Relaxed structures: Hf2N

In Hf2N, every Hf atom was replaced by Ti or Zr. Each began in the structure of Hf2N, and the atoms and the lattice relaxed within its symmetry.

Hf2N (Pnnm), relaxed in PBEsol (our DFT code):
{"group": "Pnnm", "cell": {"a": 5.164, "b": 5.439, "c": 3.212}, "sites": [["Hf", "4g", 0.2298, 0.8213, 0.5], ["N", "2a", 0, 0, 0]]}

Hf2N (Pnnm), relaxed in WC (GPAW):
{"group": "Pnnm", "cell": {"a": 5.176, "b": 5.456, "c": 3.219}, "sites": [["Hf", "4g", 0.2304, 0.8215, 0.5], ["N", "2a", 0, 0, 0]]}

Hf2N (Pnnm), relaxed in OFR2 (VASP):
{"group": "Pnnm", "cell": {"a": 5.155, "b": 5.456, "c": 3.211}, "sites": [["Hf", "4g", 0.2318, 0.823, 0.5], ["N", "2a", 0, 0, 0]]}

Hf2N (Pnnm), relaxed in rev-vdW-DF2 (CP2K):
{"group": "Pnnm", "cell": {"a": 5.187, "b": 5.477, "c": 3.219}, "sites": [["Hf", "4g", 0.2312, 0.8218, 0.5], ["N", "2a", 0, 0, 0]]}

Zr2N (P42/mnm), relaxed in WC (GPAW):
{"group": "P4_2/mnm", "cell": {"a": 5.366, "c": 3.273}, "sites": [["N", "2a", 0, 0, 0], ["Zr", "4f", 0.2038, 0.7962, 0.5]]}

Ti2N (Pnnm), held on the lattice of Hf2N, relaxed in PBEsol (our DFT code):
{"group": "Pnnm", "cell": {"a": 5.164, "b": 5.439, "c": 3.212}, "sites": [["N", "2a", 0, 0, 0], ["Ti", "4g", 0.2019, 0.8158, 0.5]]}

Ti2N (Pnnm), held on the lattice of Hf2N, relaxed in r2SCAN (our DFT code):
{"group": "Pnnm", "cell": {"a": 5.183, "b": 5.489, "c": 3.23}, "sites": [["N", "2a", 0, 0, 0], ["Ti", "4g", 0.2042, 0.8189, 0.5]]}

Ti2N (Pnnm), held on the lattice of Hf2N, relaxed in OFR2 (VASP):
{"group": "Pnnm", "cell": {"a": 5.155, "b": 5.455, "c": 3.211}, "sites": [["N", "2a", 0, 0, 0], ["Ti", "4g", 0.2056, 0.8175, 0.5]]}

Ti2N (Pnnm), held on the lattice of Hf2N, relaxed in HSE06 (our DFT code):
{"group": "Pnnm", "cell": {"a": 5.204, "b": 5.474, "c": 3.233}, "sites": [["N", "2a", 0, 0, 0], ["Ti", "4g", 0.2006, 0.8217, 0.5]]}
